Trigonal MnFePtPd9 from first principles

MnFePtPd9 was derived from MnFePtNi9 (P3m1; itself made from Ni3Fe by substitution) by replacing Ni by Pd.

Structure relaxed by PBEsol in the program VASP. Relaxed separately: the machine-learned potential MACE-MPA-0.

Computing times, on virtual CPUs of a shared server
Method | k-points | One run
PBEsol (VASP) | 8×8×5 | 3 min on 8 CPUs
MACE-MPA-0 | n/a | under 1 s on 1 CPU
One run is the wall time to compute the 12-atom cell from scratch, at fixed geometry with those k-points, plus any analysis of its bands, orbitals and charges, which differs between methods.

The density of states is a broadened average over interpolated bands, and can be 20% or more from the value at the Fermi level itself. The formation energy's elemental references include antiferromagnetic fcc Mn. Bulk MnFePtPd9 was computed with parallel spins. At its relaxed geometry under PBEsol, one antiparallel start ends about 65 meV per magnetic atom higher, and no other order was tried.

Property | PBEsol | MACE-MPA-0
Formation energy (eV/atom) | −0.101 | −0.130
Spin moment per atom (μB) | 0.82 | n/a
Volume per atom (Å³) | 14.34 | 15.21
Bulk modulus (GPa) | n/a | 161
Density of states within 0.4 eV of E_F (states/eV per atom) | 1.05 | n/a

It has no band gap in PBEsol, and the states at the Fermi level are mainly Pd d. Local-orbital PBE in the program CP2K disagrees on the spin moment per atom, giving 0.41 μB.

At 0 K, MACE-MPA-0 finds no imaginary vibration at the zone centre.

The crystal is trigonal (P3m1). Its primitive cell in POSCAR format:
MnFePtPd9
1.0
-2.7264 -4.7223 0
5.4529 0 0
0 0 6.682
Mn Fe Pd Pt
1 1 9 1
Direct
0.6667 0.3333 0.3361
0.3333 0.6667 0.6583
0.4992 0.5008 0.9982
0.3342 0.1671 0.6652
0.4992 0.9985 0.9982
0.8329 0.1671 0.6652
0.664 0.832 0.3374
0.8329 0.6658 0.6652
0.168 0.832 0.3374
0.0015 0.5008 0.9982
0.168 0.336 0.3374
0 0 0.0031